Relaxed structures: SrAu4Sn

One point defect at a time was put into SrAu4Sn: Sn vacancy; Au-on-Sn antisite; Sn-on-Au antisite. The perfect cell has 24 atoms. Its lattice was held, and the atoms relaxed.

SrAu4Sn (F-43m), relaxed in r2SCAN+D3(BJ)-ATM:
{"group": "F-43m", "cell": {"a": 7.99}, "sites": [["Au", "16e", 0.125, 0.125, 0.625], ["Sn", "4c", 0.25, 0.25, 0.25], ["Sr", "4a", 0, 0, 0]]}

A neutral Sn vacancy in SrAu4Sn (F-43m), 24-atom cell, relaxed in r2SCAN:
{"group": "P-43m", "cell": {"a": 8.022}, "sites": [["Au", "4e", 0.3753, 0.3753, 0.3753], ["Au", "12i", 0.1266, 0.1266, 0.3767], ["Sn", "3c", 0, 0.5, 0.5], ["Sr", "4e", 0.2403, 0.2403, 0.7597]]}

A neutral Sn vacancy in SrAu4Sn (F-43m), 24-atom cell, relaxed in PBEsol:
{"group": "P-43m", "cell": {"a": 7.94}, "sites": [["Au", "4e", 0.3752, 0.3752, 0.3752], ["Au", "12i", 0.1266, 0.1266, 0.3769], ["Sn", "3c", 0, 0.5, 0.5], ["Sr", "4e", 0.2404, 0.2404, 0.7596]]}

A neutral Sn vacancy in SrAu4Sn (F-43m), 24-atom cell, relaxed in r2SCAN+D3(BJ)-ATM:
{"group": "P-43m", "cell": {"a": 7.99}, "sites": [["Au", "4e", 0.3752, 0.3752, 0.3752], ["Au", "12i", 0.1264, 0.1264, 0.3764], ["Sn", "3c", 0, 0.5, 0.5], ["Sr", "4e", 0.2404, 0.2404, 0.7596]]}

A neutral Au-on-Sn antisite in SrAu4Sn (F-43m), 24-atom cell, relaxed in r2SCAN:
{"group": "P-43m", "cell": {"a": 8.022}, "sites": [["Au", "1a", 0, 0, 0], ["Au", "4e", 0.3749, 0.3749, 0.3749], ["Au", "12i", 0.1259, 0.1259, 0.3761], ["Sn", "3c", 0, 0.5, 0.5], ["Sr", "4e", 0.2439, 0.2439, 0.7561]]}

A neutral Au-on-Sn antisite in SrAu4Sn (F-43m), 24-atom cell, relaxed in PBEsol:
{"group": "P-43m", "cell": {"a": 7.94}, "sites": [["Au", "1a", 0, 0, 0], ["Au", "4e", 0.3747, 0.3747, 0.3747], ["Au", "12i", 0.1253, 0.1253, 0.3751], ["Sn", "3c", 0, 0.5, 0.5], ["Sr", "4e", 0.2442, 0.2442, 0.7558]]}

A neutral Au-on-Sn antisite in SrAu4Sn (F-43m), 24-atom cell, relaxed in r2SCAN+D3(BJ)-ATM:
{"group": "P-43m", "cell": {"a": 7.99}, "sites": [["Au", "1a", 0, 0, 0], ["Au", "4e", 0.3748, 0.3748, 0.3748], ["Au", "12i", 0.1257, 0.1257, 0.3758], ["Sn", "3c", 0, 0.5, 0.5], ["Sr", "4e", 0.2441, 0.2441, 0.7559]]}

A neutral Sn-on-Au antisite in SrAu4Sn (F-43m), 24-atom cell, relaxed in r2SCAN:
{"group": "R3m", "cell": {"a": 11.345, "c": 13.895}, "sites": [["Au", "9b", 0.0847, 0.1695, 0.5434], ["Au", "9b", 0.1678, 0.0839, 0.2101], ["Au", "9b", 0.1693, 0.3386, 0.7087], ["Au", "18c", 0.0007, 0.2497, 0.8744], ["Sn", "3a", 0, 0, 0.3797], ["Sn", "3a", 0, 0, 0.7505], ["Sn", "9b", 0.0022, 0.5011, 0.7469], ["Sr", "3a", 0, 0, 0.9987], ["Sr", "9b", 0.1716, 0.3432, 0.3324]]}

A neutral Sn-on-Au antisite in SrAu4Sn (F-43m), 24-atom cell, relaxed in PBEsol:
{"group": "R3m", "cell": {"a": 11.228, "c": 13.752}, "sites": [["Au", "9b", 0.0845, 0.1689, 0.543], ["Au", "9b", 0.1679, 0.084, 0.21], ["Au", "9b", 0.1689, 0.3377, 0.7084], ["Au", "18c", 0.0006, 0.2498, 0.8743], ["Sn", "3a", 0, 0, 0.3788], ["Sn", "3a", 0, 0, 0.7506], ["Sn", "9b", 0.0047, 0.5024, 0.748], ["Sr", "3a", 0, 0, 0.9983], ["Sr", "9b", 0.1714, 0.3429, 0.3328]]}

A neutral Sn-on-Au antisite in SrAu4Sn (F-43m), 24-atom cell, relaxed in r2SCAN+D3(BJ)-ATM:
{"group": "R3m", "cell": {"a": 11.299, "c": 13.839}, "sites": [["Au", "9b", 0.0846, 0.1693, 0.5433], ["Au", "9b", 0.1678, 0.0839, 0.2103], ["Au", "9b", 0.1694, 0.3387, 0.7086], ["Au", "18c", 0.0007, 0.2496, 0.8743], ["Sn", "3a", 0, 0, 0.3794], ["Sn", "3a", 0, 0, 0.7506], ["Sn", "9b", 0.0024, 0.5012, 0.7472], ["Sr", "3a", 0, 0, 0.9988], ["Sr", "9b", 0.1715, 0.3431, 0.3324]]}
